Relaxed structures: SnSiO4

One point defect at a time was put into SnSiO4: O vacancy (4-fold site); Si vacancy; Sn vacancy. The perfect cell has 24 atoms. Its lattice was held, and the atoms relaxed.

A neutral O vacancy (4-fold site) in SnSiO4 (Cmmm), 24-atom cell, relaxed in PBEsol (VASP):
{"group": "Imm2", "cell": {"a": 6.275, "b": 11.826, "c": 6.437}, "sites": [["O", "2a", 0, 0, 0.3249], ["O", "2a", 0, 0, 0.6832], ["O", "2b", 0, 0.5, 0.3787], ["O", "4d", 0, 0.2458, 0.6784], ["O", "4d", 0, 0.2484, 0.3224], ["O", "8e", 0.2183, 0.3801, 0.0056], ["O", "8e", 0.2203, 0.127, 0.0136], ["Si", "4d", 0, 0.1211, 0.5068], ["Si", "4d", 0, 0.365, 0.4832], ["Sn", "2a", 0, 0, 0.0005], ["Sn", "2b", 0, 0.5, 0.871], ["Sn", "4d", 0, 0.2559, 0.0031]]}

A neutral Sn vacancy in SnSiO4 (Cmmm), 24-atom cell, spin-polarized, relaxed in PBEsol (VASP):
{"group": "Immm", "cell": {"a": 6.275, "b": 6.437, "c": 11.826}, "sites": [["O", "4g", 0, 0.3781, 0], ["O", "4h", 0, 0.3201, 0.5], ["O", "8l", 0, 0.3196, 0.2514], ["O", "8m", 0.2166, 0, 0.3683], ["O", "8m", 0.2309, 0, 0.1177], ["Si", "4j", 0, 0.5, 0.1435], ["Si", "4j", 0, 0.5, 0.3799], ["Sn", "2c", 0, 0, 0.5], ["Sn", "4i", 0, 0, 0.232]]}
